Relaxed structures: SnO

In a sheet of SnO, every Sn atom was replaced by Mg, Cu or Pb. Each began in the structure of SnO, and the atoms and the in-plane lattice relaxed within its symmetry.

A sheet of MgO, relaxed in PBEsol (VASP):
4
Lattice="2.8741 0 0 0 2.8743 0 0 0 15.7057" pbc="T T F"
O 1.437 0.359 6.748
Mg 0 1.796 6.801
Mg 1.437 0.359 8.905
O 0 1.796 8.958

A sheet of CuO, relaxed in PBEsol (VASP):
4
Lattice="2.7316 0 0 0 2.7316 0 0 0 15.5999" pbc="T T F"
O 1.366 0.341 6.415
Cu 0 1.707 6.429
Cu 1.366 0.341 9.171
O 0 1.707 9.184

A sheet of PbO, relaxed in PBEsol (VASP) (doubtful):
4
Lattice="3.4869 0 0 0 3.5104 0 0 0 15.7645" pbc="T T F"
Pb 0 2.102 6.497
O 1.743 0.53 7.049
O 0 2.286 8.715
Pb 1.743 0.347 9.267

A sheet of CuO, held on the lattice of SnO, relaxed in PBEsol (VASP):
4
Lattice="3.3484 0 0 0 3.7689 0 0 0 15.6973" pbc="T T F"
O 1.674 1.113 6.956
Cu 0 1.713 7.352
Cu 1.674 3.598 8.346
O 0 2.998 8.742
